Relaxed structures: Co2NiGe

In Co2NiGe, every Ni atom was replaced by Mn, Fe, Pd or Pt. Each began in the structure of Co2NiGe, and the atoms and the lattice relaxed within its symmetry.

Co2NiGe (Fm-3m), spin-polarized, relaxed in PBE (Quantum ESPRESSO):
{"group": "Fm-3m", "cell": {"a": 5.675}, "sites": [["Co", "8c", 0.25, 0.25, 0.25], ["Ge", "4b", 0, 0, 0.5], ["Ni", "4a", 0, 0, 0]]}

Co2NiGe (Fm-3m), spin-polarized, relaxed in r2SCAN (VASP) (doubtful):
{"group": "Fm-3m", "cell": {"a": 5.647}, "sites": [["Co", "8c", 0.25, 0.25, 0.25], ["Ge", "4b", 0, 0, 0.5], ["Ni", "4a", 0, 0, 0]]}

Co2PdGe (Fm-3m), spin-polarized, unstable to distortion according to a learned potential, relaxed in PBE (Quantum ESPRESSO):
{"group": "Fm-3m", "cell": {"a": 5.896}, "sites": [["Co", "8c", 0.25, 0.25, 0.25], ["Ge", "4b", 0, 0, 0.5], ["Pd", "4a", 0, 0, 0]]}

Co2PdGe (Fm-3m), spin-polarized, unstable to distortion according to a learned potential, relaxed in r2SCAN (VASP) (doubtful):
{"group": "Fm-3m", "cell": {"a": 5.869}, "sites": [["Co", "8c", 0.25, 0.25, 0.25], ["Ge", "4b", 0, 0, 0.5], ["Pd", "4a", 0, 0, 0]]}

Co2PtGe (Fm-3m), spin-polarized, unstable to distortion according to a learned potential, relaxed in PBE (Quantum ESPRESSO):
{"group": "Fm-3m", "cell": {"a": 5.928}, "sites": [["Co", "8c", 0.25, 0.25, 0.25], ["Ge", "4b", 0, 0, 0.5], ["Pt", "4a", 0, 0, 0]]}

Co2PtGe (Fm-3m), spin-polarized, unstable to distortion according to a learned potential, relaxed in r2SCAN (VASP) (doubtful):
{"group": "Fm-3m", "cell": {"a": 5.913}, "sites": [["Co", "8c", 0.25, 0.25, 0.25], ["Ge", "4b", 0, 0, 0.5], ["Pt", "4a", 0, 0, 0]]}

Co2PdGe (Fm-3m), held on the lattice of Co2NiGe, spin-polarized, relaxed in PBEsol (GPAW):
{"group": "Fm-3m", "cell": {"a": 5.605}, "sites": [["Co", "8c", 0.25, 0.25, 0.25], ["Ge", "4b", 0, 0, 0.5], ["Pd", "4a", 0, 0, 0]]}

Co2PdGe (Fm-3m), held on the lattice of Co2NiGe, spin-polarized, relaxed in PBE (Quantum ESPRESSO):
{"group": "Fm-3m", "cell": {"a": 5.675}, "sites": [["Co", "8c", 0.25, 0.25, 0.25], ["Ge", "4b", 0, 0, 0.5], ["Pd", "4a", 0, 0, 0]]}

Co2PdGe (Fm-3m), held on the lattice of Co2NiGe, spin-polarized, relaxed in r2SCAN (VASP) (doubtful):
{"group": "Fm-3m", "cell": {"a": 5.647}, "sites": [["Co", "8c", 0.25, 0.25, 0.25], ["Ge", "4b", 0, 0, 0.5], ["Pd", "4a", 0, 0, 0]]}
